Relaxed structures: LaScNb2O8

In LaScNb2O8, every Sc atom was replaced by Y or Lu. Each began in the structure of LaScNb2O8, and the atoms and the lattice relaxed within its symmetry.

LaScNb2O8 (I-4), relaxed in AM05 (SIESTA):
{"group": "I-4", "cell": {"a": 5.202, "c": 10.933}, "sites": [["La", "2d", 0, 0.5, 0.75], ["Nb", "2b", 0, 0, 0.5], ["Nb", "2c", 0, 0.5, 0.25], ["O", "8g", 0.1636, 0.7519, 0.1536], ["O", "8g", 0.195, 0.2461, 0.5851], ["Sc", "2a", 0, 0, 0]]}

LaYNb2O8 (I-4), relaxed in AM05 (SIESTA):
{"group": "I-4", "cell": {"a": 5.288, "c": 11.21}, "sites": [["La", "2d", 0, 0.5, 0.75], ["Nb", "2b", 0, 0, 0.5], ["Nb", "2c", 0, 0.5, 0.25], ["O", "8g", 0.1636, 0.7476, 0.1579], ["O", "8g", 0.181, 0.244, 0.5864], ["Y", "2a", 0, 0, 0]]}

LaLuNb2O8 (I-4), relaxed in AM05 (SIESTA):
{"group": "I-4", "cell": {"a": 5.261, "c": 11.128}, "sites": [["La", "2d", 0, 0.5, 0.75], ["Lu", "2a", 0, 0, 0], ["Nb", "2b", 0, 0, 0.5], ["Nb", "2c", 0, 0.5, 0.25], ["O", "8g", 0.1635, 0.7491, 0.1566], ["O", "8g", 0.1857, 0.2445, 0.586]]}

LaYNb2O8 (I-4), held on the lattice of LaScNb2O8, relaxed in PBE (GPAW):
{"group": "I-4", "cell": {"a": 5.235, "c": 11.154}, "sites": [["La", "2d", 0, 0.5, 0.75], ["Nb", "2b", 0, 0, 0.5], ["Nb", "2c", 0, 0.5, 0.25], ["O", "8g", 0.1639, 0.7472, 0.1578], ["O", "8g", 0.1816, 0.2442, 0.586], ["Y", "2a", 0, 0, 0]]}

LaYNb2O8 (I-4), held on the lattice of LaScNb2O8, relaxed in AM05 (SIESTA):
{"group": "I-4", "cell": {"a": 5.202, "c": 10.935}, "sites": [["La", "2d", 0, 0.5, 0.75], ["Nb", "2b", 0, 0, 0.5], ["Nb", "2c", 0, 0.5, 0.25], ["O", "8g", 0.1731, 0.7438, 0.1544], ["O", "8g", 0.1906, 0.2399, 0.5895], ["Y", "2a", 0, 0, 0]]}
